Relaxed structures: Ba2AlTe4

One point defect at a time was put into Ba2AlTe4: Al vacancy; Ba vacancy (9-fold site). The perfect cell has 28 atoms. Its lattice was held, and the atoms relaxed.

Ba2AlTe4 (P21/m), relaxed in PBEsol (GPAW):
{"group": "P2_1/m", "cell": {"a": 7.949, "b": 6.675, "c": 9.815, "beta": 107.92}, "sites": [["Al", "2e", 0.2441, 0.25, 0.1898], ["Ba", "2e", 0.2222, 0.75, 0.4274], ["Ba", "2e", 0.2633, 0.75, 0.9443], ["Te", "2e", 0.0751, 0.25, 0.3767], ["Te", "2e", 0.0971, 0.25, 0.9166], ["Te", "4f", 0.4895, 0.0092, 0.7345]]}

A neutral Al vacancy in Ba2AlTe4 (P21/m), 28-atom cell, relaxed in r2SCAN (our DFT code):
27
Lattice="-8.1464 6.8048 0.0022 -8.1464 -6.8048 0.0022 5.154 0 9.4561" pbc="T T T"
Ba -10.452 1.658 0.527
Ba -2.306 1.745 0.525
Te -9.199 5.104 0.72
Te -9.045 -1.701 1.054
Al -6.717 -4.96 1.791
Al -6.717 1.558 1.791
Te -4.798 -3.196 2.441
Te -4.798 -0.206 2.441
Te -12.997 0.132 2.476
Te -4.851 3.271 2.474
Te -8.655 1.628 3.503
Te -0.509 1.774 3.501
Ba -7.536 5.104 4.017
Ba -7.626 -1.701 4.239
Ba -3.527 -4.964 5.423
Ba -3.527 1.562 5.423
Te -2.344 -1.701 5.651
Te -10.728 -1.701 5.947
Te 1.778 0.144 6.969
Te -6.368 3.258 6.971
Te -6.162 -3.204 7.09
Te -6.162 -0.199 7.09
Al -4.531 5.104 7.638
Te -2.018 -5.067 8.712
Ba -0.867 -1.701 8.728
Te -2.018 1.665 8.712
Ba -8.845 -1.701 8.93

A neutral Al vacancy in Ba2AlTe4 (P21/m), 28-atom cell, relaxed in PBEsol (GPAW):
27
Lattice="-7.9492 6.6751 0.0439 -7.9492 -6.6751 0.0439 4.9808 0 9.3116" pbc="T T T"
Ba -2.242 1.723 0.533
Ba -10.192 1.615 0.576
Te -8.957 5.006 0.78
Te -8.921 -1.669 0.971
Al -6.577 -4.943 1.803
Al -6.577 1.606 1.803
Te -4.655 -3.218 2.461
Te -4.655 -0.119 2.461
Te -4.695 3.336 2.508
Te -12.644 0.002 2.552
Te -0.523 1.703 3.514
Te -8.473 1.634 3.558
Ba -7.47 5.006 4.027
Ba -7.426 -1.669 4.142
Ba -3.463 -4.927 5.378
Ba -3.463 1.59 5.378
Te -2.451 -1.669 5.7
Te -10.471 -1.669 5.892
Te 1.622 0.181 6.854
Te -6.328 3.156 6.898
Te -6.015 -3.239 6.988
Te -6.015 -0.098 6.988
Al -4.469 5.006 7.553
Te -1.975 -5.028 8.571
Te -1.975 1.69 8.571
Ba -0.873 -1.669 8.707
Ba -8.613 -1.669 8.835

A neutral Ba vacancy (9-fold site) in Ba2AlTe4 (P21/m), 28-atom cell, relaxed in r2SCAN (our DFT code):
27
Lattice="-8.1464 6.8048 0.0022 -8.1464 -6.8048 0.0022 5.154 0 9.4561" pbc="T T T"
Te -8.353 -1.701 0.347
Ba -2.506 1.638 0.583
Ba -10.653 1.764 0.585
Te -9.604 5.104 0.701
Al -6.749 -5.168 1.899
Al -6.749 1.766 1.899
Te -13.032 -0.205 2.379
Te -4.886 3.608 2.377
Te -4.901 -3.49 2.621
Te -4.901 0.088 2.621
Te -8.723 1.681 3.532
Te -0.577 1.722 3.53
Ba -7.635 5.104 4.004
Ba -7.641 -1.701 4.176
Ba -3.461 -5.163 5.4
Ba -3.461 1.761 5.4
Te -2.348 -1.701 5.762
Te -10.559 -1.701 6.099
Te 1.912 0.235 6.817
Te -6.234 3.167 6.82
Te -6.339 -3.243 7.131
Te -6.339 -0.159 7.131
Al -4.244 -1.701 7.403
Al -4.521 5.104 7.57
Te -2.296 -4.625 8.906
Ba -0.024 -1.701 8.909
Te -2.296 1.223 8.906

A neutral Ba vacancy (9-fold site) in Ba2AlTe4 (P21/m), 28-atom cell, relaxed in PBEsol (GPAW):
27
Lattice="-7.9492 6.6751 0.0439 -7.9492 -6.6751 0.0439 4.9808 0 9.3116" pbc="T T T"
Te -8.168 -1.669 0.424
Ba -2.476 1.627 0.558
Ba -10.425 1.71 0.602
Te -9.387 5.006 0.78
Al -6.584 -5.05 1.924
Al -6.584 1.713 1.924
Te -12.655 -0.152 2.505
Te -4.706 3.49 2.461
Te -4.737 -3.341 2.634
Te -4.737 0.003 2.634
Te -8.56 1.646 3.546
Te -0.611 1.691 3.502
Ba -7.47 5.006 3.92
Ba -7.495 -1.669 4.119
Ba -3.415 -5.043 5.382
Ba -3.415 1.706 5.382
Te -2.265 -1.669 5.737
Te -10.282 -1.669 6.08
Te 1.777 0.215 6.678
Te -6.172 3.122 6.722
Te -6.273 -3.247 7.009
Te -6.273 -0.091 7.009
Al -4.214 -1.669 7.327
Al -4.425 5.006 7.51
Te -2.283 -4.529 8.779
Ba -0.074 -1.669 8.793
Te -2.283 1.192 8.779
